NbWS4 (R-3m)

This crystal was modelled from NbS2 (R-3m) by making a 1 + 1 superlattice of Nb and W (0001) planes.

How was it computed?
VASP relaxed the cell in r2SCAN+D3(BJ), with PBE PAW potentials (S, Nb_sv, W_sv), a 450 eV cutoff, Gaussian smearing of 0.1 eV. That geometry also served for RPA@r2SCAN (VASP).

Computing times, on virtual CPUs of a shared Intel Xeon server
Method | k-points | One run
r2SCAN+D3(BJ) (VASP) | 13×13×13 | not given
mTASK (VASP) | 13×13×13 | not given
r2SCAN+rVV10 (VASP) | 13×13×13 | not given
RPA@r2SCAN (VASP) | n/a | not given
PBEsol+DMFT (w2dynamics) | 12×12×12 | 11 min on 8 CPUs
One run is the wall time to compute the 6-atom cell from scratch, at fixed geometry with those k-points, plus any analysis of its bands, orbitals and charges, which differs between methods. The RPA's time for a cell covers about twenty starts of its program, on the primitive cell and several k-meshes, which count as one run. DMFT's k-points and times are for primitive cells, which can have fewer atoms, and one run covers its bands and all the iterations of its loop.

A machine-learned potential finds that this structure, once disturbed, distorts and gains at least 52 meV per atom. The formation energy's elemental references include the S8 molecule. The RPA's numerical error is about 5 meV per atom in a crystal with a clear gap and 15 in one without, or at times three times that, so it doesn't resolve smaller differences. The density of states is a broadened average over interpolated bands, and can be 20% or more from the value at the Fermi level itself.

What does the calculation predict?
Property | r2SCAN+D3(BJ) | RPA@r2SCAN
Formation energy (eV/atom) | −0.937 | −0.907
Volume per atom (Å³) | 18.88 | n/a
Density of states within 0.4 eV of E_F (states/eV per atom) | 0.43 | n/a

It has no band gap in r2SCAN+D3(BJ), and the states at the Fermi level are mainly Nb d, W d and S p. The tight-binding model GFN1-xTB disagrees on the density of states within 0.4 eV of E_F, giving 0.67 states/eV per atom. Dynamical mean-field theory (PBEsol+DMFT in w2dynamics; U = 3 eV and J = 0.48 eV on Nb d; a static U of 3 eV on S p) describes the paramagnet at 600 K. Such results depend on U and J, and some true Mott insulators stay metals. The paramagnet is a Fermi liquid. It has a mass enhancement of 1.1 and no large unscreened d moment.

Where are the atoms?
{"space_group": "R-3m (No. 166, hexagonal axes)", "abc_angstrom": [3.291, 3.291, 36.233], "angles": [90, 90, 120], "sites": [["S", "6c", 0, 0, 0.1236], ["S", "6c", 0, 0, 0.3749], ["W", "3a", 0, 0, 0], ["Nb", "3b", 0, 0, 0.5]]}